Sc2Rh4Ag2B (I4/mmm)

This crystal was derived from Sc2Rh4Cu2B (I4/mmm) by replacing Cu by Ag.

How was it computed?
The geometry is from r2SCAN (our DFT code, 500 eV cutoff) under symmetry constraints. Single-point runs followed with the hybrid HSE06 (our DFT code). Values from PBEsol (our DFT code) and the machine-learned potential MACE-MPA-0 follow a separate relaxation.

Computing times, on virtual CPUs of a shared AMD EPYC server
Method | k-points | One run
r2SCAN (our DFT code) | 7×7×7 | 62 s on 1 CPU
r2SCAN (VASP) | 7×7×7 | not given
PBEsol (our DFT code) | 7×7×7 | 61 s on 1 CPU
r2SCAN+SOC (our DFT code) | 7×7×7 | 54 s on 2 CPUs
HSE06 (our DFT code) | 7×7×7 | 48 s on 8 CPUs
MACE-MPA-0 | n/a | 1 s on 1 CPU
One run is the wall time to compute the 9-atom cell from scratch, at fixed geometry with those k-points, plus any analysis of its bands, orbitals and charges, which differs between methods.

HSE06 tends to make a metal's bands too wide and its moments too large, so a GGA is often nearer to measurement. The density of states is a broadened average over interpolated bands, and can be 20% or more from the value at the Fermi level itself.

What does the calculation predict?
Formation energy (eV/atom): r2SCAN gives −0.612, PBEsol gives −0.589, MACE-MPA-0 gives −0.549
Volume per atom (Å³): r2SCAN gives 14.85, PBEsol gives 14.54, MACE-MPA-0 gives 15.27
Bulk modulus (GPa): PBEsol gives 179, MACE-MPA-0 gives 146
Density of states at E_F (states/eV per atom): r2SCAN gives 0.26, HSE06 gives 0.19, PBEsol gives 0.32
Shear modulus (GPa): PBEsol gives 69, MACE-MPA-0 gives 45
Debye temperature from elasticity (K): PBEsol gives 375, MACE-MPA-0 gives 307
Highest phonon at Γ (cm⁻¹): PBEsol gives 606, MACE-MPA-0 gives 532

It has no band gap in r2SCAN. It has none in HSE06 either.

What is known of its stability?
At 0 K, PBEsol finds no imaginary vibration at the zone centre.

Where are the atoms?
The crystal is tetragonal (I4/mmm). Its primitive cell in POSCAR format:
Sc2Rh4Ag2B
1.0
-2.9085 2.9085 3.949
2.9085 -2.9085 3.949
2.9085 2.9085 -3.949
B Sc Ag Rh
1 2 2 4
Direct
0 0 0
0.75 0.25 0.5
0.25 0.75 0.5
0.2726 0.2726 0
0.7274 0.7274 0
0.2489 0.2489 0.4977
0.7511 0.7511 0.5023
0.2489 0.7511 0
0.7511 0.2489 0